Relaxed structures: Ti3Ga

Films of Ti3Ga with (111) faces were cut to different thicknesses. Each has the bulk's composition, and bare surfaces. The in-plane lattice was held at the bulk's, and all atoms relaxed.

Ti3Ga (Pm-3m), relaxed in r2SCAN (our DFT code):
{"group": "Pm-3m", "cell": {"a": 4.007}, "sites": [["Ga", "1a", 0, 0, 0], ["Ti", "3c", 0, 0.5, 0.5]]}

Ti3Ga (Pm-3m), relaxed in PBEsol (GPAW):
{"group": "Pm-3m", "cell": {"a": 3.972}, "sites": [["Ga", "1a", 0, 0, 0], ["Ti", "3c", 0, 0.5, 0.5]]}

Ti3Ga (Pm-3m), relaxed in SG4 (VASP):
{"group": "Pm-3m", "cell": {"a": 3.972}, "sites": [["Ga", "1a", 0, 0, 0], ["Ti", "3c", 0, 0.5, 0.5]]}

Ti3Ga (Pm-3m), relaxed in r2SCAN+SOC (our DFT code):
{"group": "Pm-3m", "cell": {"a": 4.007}, "sites": [["Ga", "1a", 0, 0, 0], ["Ti", "3c", 0, 0.5, 0.5]]}

The (111) surface of Ti3Ga (Pm-3m), 6.9 Å film, relaxed in r2SCAN (our DFT code):
12
Lattice="5.6664 0 0 -2.8332 4.9072 0 0 0 17.5813" pbc="T T F"
Ga 2.833 1.636 6.451
Ti 0 1.651 6.521
Ti -1.403 4.082 6.521
Ti 1.403 4.082 6.521
Ti 1.417 0.818 8.791
Ti 4.25 0.818 8.791
Ga 0 3.271 8.791
Ti 2.833 3.271 8.791
Ga 0 0 11.13
Ti -1.403 2.461 11.06
Ti 1.403 2.461 11.06
Ti 0 4.892 11.06

The (111) surface of Ti3Ga (Pm-3m), 6.9 Å film, relaxed in PBEsol (GPAW):
12
Lattice="5.6166 0 0 -2.8083 4.8641 0 0 0 17.5813" pbc="T T F"
Ga 2.808 1.621 6.441
Ti 0 1.647 6.548
Ti -1.382 4.041 6.548
Ti 1.382 4.041 6.548
Ti 1.404 0.811 8.791
Ti 4.212 0.811 8.791
Ga 0 3.243 8.791
Ti 2.808 3.243 8.791
Ti -1.382 2.445 11.033
Ti 1.382 2.445 11.033
Ti 0 4.839 11.033
Ga 0 0 11.14

The (111) surface of Ti3Ga (Pm-3m), 6.9 Å film, relaxed in SG4 (VASP):
12
Lattice="5.6167 0 0 -2.8083 4.8642 0 0 0 17.5813" pbc="T T F"
Ga 2.808 1.621 6.449
Ti 0 1.647 6.548
Ti -1.382 4.041 6.548
Ti 1.382 4.041 6.548
Ti 1.404 0.811 8.791
Ti 4.212 0.811 8.791
Ga 0 3.243 8.791
Ti 2.808 3.243 8.791
Ti -1.382 2.445 11.033
Ti 1.382 2.445 11.033
Ti 0 4.839 11.033
Ga 0 0 11.132

The (111) surface of Ti3Ga (Pm-3m), 6.9 Å film, relaxed in r2SCAN+SOC (our DFT code):
12
Lattice="5.6662 0 0 -2.8331 4.9071 0 0 0 17.5813" pbc="T T F"
Ga 2.833 1.636 6.451
Ti 0 1.651 6.521
Ti -1.403 4.082 6.521
Ti 1.403 4.082 6.521
Ti 1.417 0.818 8.791
Ti 4.25 0.818 8.791
Ga 0 3.271 8.791
Ti 2.833 3.271 8.791
Ga 0 0 11.13
Ti -1.403 2.461 11.06
Ti 1.403 2.461 11.06
Ti 0 4.892 11.06

The (111) surface of Ti3Ga (Pm-3m), 9.2 Å film, relaxed in r2SCAN (our DFT code):
16
Lattice="5.6664 0 0 -2.8332 4.9072 0 0 0 19.8719" pbc="T T F"
Ga 2.833 1.636 6.429
Ti 0 1.659 6.536
Ti -1.397 4.078 6.536
Ti 1.397 4.078 6.536
Ti 1.404 0.811 8.745
Ti 4.262 0.811 8.745
Ti 2.833 3.286 8.745
Ga 0 3.271 8.779
Ga 0 0 11.093
Ti -1.404 2.461 11.127
Ti 1.404 2.461 11.127
Ti 0 4.893 11.127
Ti 0 1.613 13.335
Ti -1.437 4.101 13.335
Ti 1.437 4.101 13.335
Ga 2.833 1.636 13.443

The (111) surface of Ti3Ga (Pm-3m), 9.2 Å film, relaxed in PBEsol (GPAW):
16
Lattice="5.6166 0 0 -2.8083 4.8641 0 0 0 19.8719" pbc="T T F"
Ga 2.808 1.621 6.417
Ti 0 1.657 6.569
Ti -1.373 4.035 6.569
Ti 1.373 4.035 6.569
Ti 1.397 0.807 8.752
Ti 4.219 0.807 8.752
Ga 0 3.243 8.799
Ti 2.808 3.251 8.752
Ga 0 0 11.072
Ti -1.397 2.436 11.12
Ti 1.397 2.436 11.12
Ti 0 4.856 11.12
Ti 0 1.585 13.302
Ti -1.435 4.071 13.302
Ti 1.435 4.071 13.302
Ga 2.808 1.621 13.455

The (111) surface of Ti3Ga (Pm-3m), 9.2 Å film, relaxed in SG4 (VASP):
16
Lattice="5.6167 0 0 -2.8083 4.8642 0 0 0 19.8719" pbc="T T F"
Ga 2.808 1.621 6.43
Ti 0 1.656 6.57
Ti -1.375 4.036 6.57
Ti 1.375 4.036 6.57
Ti 1.396 0.806 8.755
Ti 4.22 0.806 8.755
Ga 0 3.243 8.797
Ti 2.808 3.252 8.755
Ga 0 0 11.075
Ti -1.396 2.437 11.117
Ti 1.396 2.437 11.117
Ti 0 4.855 11.117
Ti 0 1.587 13.302
Ti -1.434 4.071 13.302
Ti 1.434 4.071 13.302
Ga 2.808 1.621 13.442

The (111) surface of Ti3Ga (Pm-3m), 9.2 Å film, relaxed in r2SCAN+SOC (our DFT code):
16
Lattice="5.6662 0 0 -2.8331 4.9071 0 0 0 19.8719" pbc="T T F"
Ga 2.833 1.636 6.428
Ti 0 1.659 6.536
Ti -1.396 4.077 6.536
Ti 1.396 4.077 6.536
Ti 1.404 0.811 8.744
Ti 4.262 0.811 8.744
Ti 2.833 3.285 8.744
Ga 0 3.271 8.78
Ga 0 0 11.092
Ti -1.404 2.461 11.128
Ti 1.404 2.461 11.128
Ti 0 4.893 11.128
Ti 0 1.612 13.336
Ti -1.437 4.101 13.336
Ti 1.437 4.101 13.336
Ga 2.833 1.636 13.444

The (111) surface of Ti3Ga (Pm-3m), 11.5 Å film, relaxed in r2SCAN (our DFT code):
20
Lattice="5.6664 0 0 -2.8332 4.9072 0 0 0 22.1625" pbc="T T F"
Ga 2.833 1.636 6.411
Ti 0 1.661 6.51
Ti -1.395 4.077 6.51
Ti 1.395 4.077 6.51
Ga 0 3.271 8.746
Ti 1.398 0.807 8.756
Ti 4.268 0.807 8.756
Ti 2.833 3.292 8.756
Ga 0 0 11.081
Ti 2.833 0 11.081
Ti -1.417 2.454 11.081
Ti 1.417 2.454 11.081
Ti 0 1.615 13.406
Ga 2.833 1.636 13.416
Ti -1.435 4.1 13.406
Ti 1.435 4.1 13.406
Ti 1.438 0.83 15.653
Ti 4.228 0.83 15.653
Ti 2.833 3.247 15.653
Ga 0 3.271 15.751

The (111) surface of Ti3Ga (Pm-3m), 11.5 Å film, relaxed in PBEsol (GPAW):
20
Lattice="5.6166 0 0 -2.8083 4.8641 0 0 0 22.1625" pbc="T T F"
Ga 2.808 1.621 6.418
Ti 0 1.656 6.553
Ti -1.374 4.036 6.553
Ti 1.374 4.036 6.553
Ti 1.387 0.801 8.774
Ti 4.229 0.801 8.774
Ga 0 3.243 8.773
Ti 2.808 3.262 8.774
Ga 0 0 11.081
Ti 2.808 0 11.081
Ti -1.404 2.432 11.081
Ti 1.404 2.432 11.081
Ti 0 1.602 13.389
Ga 2.808 1.621 13.389
Ti -1.421 4.063 13.389
Ti 1.421 4.063 13.389
Ti 1.435 0.828 15.61
Ti 4.182 0.828 15.61
Ti 2.808 3.208 15.61
Ga 0 3.243 15.745

The (111) surface of Ti3Ga (Pm-3m), 11.5 Å film, relaxed in SG4 (VASP):
20
Lattice="5.6167 0 0 -2.8083 4.8642 0 0 0 22.1625" pbc="T T F"
Ga 2.808 1.621 6.43
Ti 0 1.656 6.554
Ti -1.375 4.036 6.554
Ti 1.375 4.036 6.554
Ti 1.388 0.801 8.777
Ti 4.229 0.801 8.777
Ga 0 3.243 8.774
Ti 2.808 3.262 8.777
Ga 0 0 11.081
Ti 2.808 0 11.081
Ti -1.404 2.432 11.081
Ti 1.404 2.432 11.081
Ti 0 1.602 13.386
Ga 2.808 1.621 13.389
Ti -1.421 4.063 13.386
Ti 1.421 4.063 13.386
Ti 1.434 0.828 15.608
Ti 4.183 0.828 15.608
Ti 2.808 3.209 15.608
Ga 0 3.243 15.733

The (111) surface of Ti3Ga (Pm-3m), 11.5 Å film, relaxed in r2SCAN+SOC (our DFT code):
20
Lattice="5.6662 0 0 -2.8331 4.9071 0 0 0 22.1625" pbc="T T F"
Ga 2.833 1.636 6.411
Ti 0 1.661 6.51
Ti -1.395 4.077 6.51
Ti 1.395 4.077 6.51
Ga 0 3.271 8.746
Ti 1.399 0.807 8.756
Ti 4.268 0.807 8.756
Ti 2.833 3.292 8.756
Ga 0 0 11.081
Ti 2.833 0 11.081
Ti -1.417 2.454 11.081
Ti 1.417 2.454 11.081
Ti 0 1.615 13.407
Ga 2.833 1.636 13.416
Ti -1.435 4.1 13.407
Ti 1.435 4.1 13.407
Ti 1.438 0.83 15.653
Ti 4.228 0.83 15.653
Ti 2.833 3.246 15.653
Ga 0 3.271 15.751

The (111) surface of Ti3Ga (Pm-3m), 13.7 Å film, relaxed in r2SCAN (our DFT code):
24
Lattice="5.6664 0 0 -2.8332 4.9072 0 0 0 24.4531" pbc="T T F"
Ga 2.833 1.636 6.406
Ti 0 1.658 6.509
Ti -1.398 4.078 6.509
Ti 1.398 4.078 6.509
Ti 1.396 0.806 8.74
Ti 4.271 0.806 8.74
Ga 0 3.271 8.745
Ti 2.833 3.296 8.74
Ga 0 0 11.054
Ti 2.833 0.005 11.096
Ti 1.421 2.451 11.096
Ti 4.245 2.451 11.096
Ti 0 1.63 13.357
Ga 2.833 1.636 13.399
Ti -1.421 4.092 13.357
Ti 1.421 4.092 13.357
Ti 1.438 0.83 15.713
Ti 4.229 0.83 15.713
Ti 2.833 3.247 15.713
Ga 0 3.271 15.708
Ti -1.398 2.465 17.944
Ti 1.398 2.465 17.944
Ti 0 4.885 17.944
Ga 0 0 18.047

The (111) surface of Ti3Ga (Pm-3m), 13.7 Å film, relaxed in PBEsol (GPAW):
24
Lattice="5.6166 0 0 -2.8083 4.8641 0 0 0 24.4531" pbc="T T F"
Ga 2.808 1.621 6.415
Ti 0 1.655 6.559
Ti -1.375 4.037 6.559
Ti 1.375 4.037 6.559
Ti 1.387 0.801 8.763
Ti 4.23 0.801 8.763
Ga 0 3.243 8.782
Ti 2.808 3.263 8.763
Ga 0 0 11.06
Ti 2.808 0.009 11.103
Ti 1.412 2.428 11.103
Ti 4.205 2.428 11.103
Ti 0 1.613 13.351
Ga 2.808 1.621 13.394
Ti -1.412 4.058 13.351
Ti 1.412 4.058 13.351
Ti 1.422 0.821 15.69
Ti 4.195 0.821 15.69
Ga 0 3.243 15.672
Ti 2.808 3.222 15.69
Ti -1.375 2.449 17.894
Ti 1.375 2.449 17.894
Ti 0 4.83 17.894
Ga 0 0 18.038

The (111) surface of Ti3Ga (Pm-3m), 13.7 Å film, relaxed in SG4 (VASP):
24
Lattice="5.6167 0 0 -2.8083 4.8642 0 0 0 24.4531" pbc="T T F"
Ga 2.808 1.621 6.431
Ti 0 1.654 6.56
Ti -1.376 4.037 6.56
Ti 1.376 4.037 6.56
Ti 1.386 0.8 8.768
Ti 4.231 0.8 8.768
Ga 0 3.243 8.781
Ti 2.808 3.264 8.768
Ga 0 0 11.062
Ti 2.808 0.008 11.102
Ti 1.411 2.428 11.102
Ti 4.206 2.428 11.102
Ti 0 1.614 13.351
Ga 2.808 1.621 13.391
Ti -1.411 4.057 13.351
Ti 1.411 4.057 13.351
Ti 1.422 0.821 15.685
Ti 4.194 0.821 15.685
Ga 0 3.243 15.672
Ti 2.808 3.222 15.685
Ti -1.376 2.448 17.893
Ti 1.376 2.448 17.893
Ti 0 4.832 17.893
Ga 0 0 18.022

The (111) surface of Ti3Ga (Pm-3m), 13.7 Å film, relaxed in r2SCAN+SOC (our DFT code):
24
Lattice="5.6662 0 0 -2.8331 4.9071 0 0 0 24.4531" pbc="T T F"
Ga 2.833 1.636 6.406
Ti 0 1.658 6.51
Ti -1.397 4.078 6.51
Ti 1.397 4.078 6.51
Ti 1.396 0.806 8.739
Ti 4.27 0.806 8.739
Ga 0 3.271 8.746
Ti 2.833 3.295 8.739
Ga 0 0 11.054
Ti 2.833 0.005 11.096
Ti 1.421 2.451 11.096
Ti 4.245 2.451 11.096
Ti 0 1.63 13.357
Ga 2.833 1.636 13.399
Ti -1.421 4.092 13.357
Ti 1.421 4.092 13.357
Ti 1.437 0.83 15.714
Ti 4.229 0.83 15.714
Ti 2.833 3.248 15.714
Ga 0 3.271 15.707
Ti -1.397 2.465 17.944
Ti 1.397 2.465 17.944
Ti 0 4.885 17.944
Ga 0 0 18.047
